Relaxed structures: PdAu3Cu2In3

Films of PdAu3Cu2In3 with (10-10) faces were cut to different thicknesses. Each has the bulk's composition, and bare surfaces. Indices refer to the conventional cell of the ordered crystal (P-62m). The in-plane lattice was held at the bulk's, and all atoms relaxed.

PdAu3Cu2In3 (P-62m), relaxed in PBEsol:
{"group": "P-62m", "cell": {"a": 7.597, "c": 3.031}, "sites": [["Au", "3f", 0, 0.6138, 0], ["Cu", "2d", "1/3", "2/3", 0.5], ["In", "3g", 0, 0.295, 0.5], ["Pd", "1a", 0, 0, 0]]}

The (10-10) surface of PdAu3Cu2In3 (P-62m), 6.6 Å film, relaxed in r2SCAN:
9
Lattice="7.6276 0 0 0 3.0839 0 0 0 18.0908" pbc="T T F"
Au 2.139 0 6.616
In 4.863 1.542 6.812
Cu 0.003 1.542 6.983
Pd 4.053 0 9.045
Au 6.847 0 9.045
In 1.785 1.542 9.045
Cu 0.003 1.542 11.108
In 4.863 1.542 11.279
Au 2.139 0 11.475

The (10-10) surface of PdAu3Cu2In3 (P-62m), 6.6 Å film, relaxed in PBEsol:
9
Lattice="7.5974 0 0 0 3.0311 0 0 0 18.0908" pbc="T T F"
Au 2.17 0 6.639
In 4.866 1.516 6.844
Cu 0.011 1.516 6.968
Pd 3.998 0 9.045
Au 6.776 0 9.045
In 1.722 1.516 9.045
Cu 0.011 1.516 11.123
In 4.866 1.516 11.247
Au 2.17 0 11.452

The (10-10) surface of PdAu3Cu2In3 (P-62m), 13.2 Å film, relaxed in r2SCAN:
18
Lattice="7.6276 0 0 0 3.0839 0 0 0 24.697" pbc="T T F"
Au 2.032 0 6.694
In 4.778 1.542 6.7
Cu 7.513 1.542 7.026
Pd 3.941 0 8.946
Au 6.847 0 9.149
In 1.691 1.542 9.151
In 5.009 1.542 10.904
Cu 0.104 1.542 11.324
Au 2.41 0 11.659
Au 6.224 0 13.038
Cu 3.918 1.542 13.373
In 1.195 1.542 13.793
Au 3.033 0 15.548
In 5.505 1.542 15.546
Pd 0.127 0 15.751
Cu 3.7 1.542 17.671
Au 5.846 0 18.003
In 0.964 1.542 17.997

The (10-10) surface of PdAu3Cu2In3 (P-62m), 13.2 Å film, relaxed in PBEsol:
18
Lattice="7.5974 0 0 0 3.0311 0 0 0 24.697" pbc="T T F"
Au 2.087 0 6.712
In 4.8 1.516 6.772
Cu 7.524 1.516 7.009
Pd 3.907 0 8.986
Au 6.775 0 9.121
In 1.648 1.516 9.156
In 4.976 1.516 10.942
Cu 0.074 1.516 11.307
Au 2.395 0 11.634
Au 6.194 0 13.063
Cu 3.873 1.516 13.39
In 1.178 1.516 13.755
In 5.447 1.516 15.541
Au 2.976 0 15.576
Pd 0.108 0 15.711
Cu 3.725 1.516 17.688
In 1.001 1.516 17.925
Au 5.886 0 17.985

The (10-10) surface of PdAu3Cu2In3 (P-62m), 19.8 Å film, relaxed in r2SCAN:
27
Lattice="7.6276 0 0 0 3.0839 0 0 0 31.3032" pbc="T T F"
Au 1.996 0 6.698
In 4.714 1.542 6.691
Cu 7.476 1.542 7.042
Pd 3.935 0 8.955
Au 6.815 0 9.159
In 1.676 1.542 9.157
In 4.971 1.542 10.945
Cu 0.067 1.542 11.31
Au 2.404 0 11.651
Au 6.195 0 13.071
Cu 3.89 1.542 13.43
In 1.197 1.542 13.756
Pd 0.026 0 15.652
Au 3.03 0 15.652
In 5.434 1.542 15.652
In 1.197 1.542 17.547
Cu 3.89 1.542 17.873
Au 6.195 0 18.232
Au 2.404 0 19.652
Cu 0.067 1.542 19.993
In 4.971 1.542 20.358
Au 6.815 0 22.144
In 1.676 1.542 22.146
Pd 3.935 0 22.348
Cu 7.476 1.542 24.261
Au 1.996 0 24.605
In 4.714 1.542 24.613

The (10-10) surface of PdAu3Cu2In3 (P-62m), 19.8 Å film, relaxed in PBEsol:
27
Lattice="7.5974 0 0 0 3.0311 0 0 0 31.3032" pbc="T T F"
Au 2.078 0 6.728
In 4.79 1.516 6.79
Cu 7.518 1.516 7.026
Pd 3.895 0 9.001
Au 6.749 0 9.133
In 1.631 1.516 9.174
In 4.943 1.516 10.977
Cu 0.038 1.516 11.308
Au 2.383 0 11.645
Au 6.162 0 13.1
Cu 3.85 1.516 13.442
In 1.168 1.516 13.742
Pd 0.009 0 15.652
Au 2.97 0 15.652
In 5.378 1.516 15.652
In 1.168 1.516 17.561
Cu 3.85 1.516 17.861
Au 6.162 0 18.203
Au 2.383 0 19.658
Cu 0.038 1.516 19.995
In 4.943 1.516 20.326
In 1.631 1.516 22.129
Au 6.749 0 22.17
Pd 3.895 0 22.302
Cu 7.518 1.516 24.277
In 4.79 1.516 24.513
Au 2.078 0 24.575
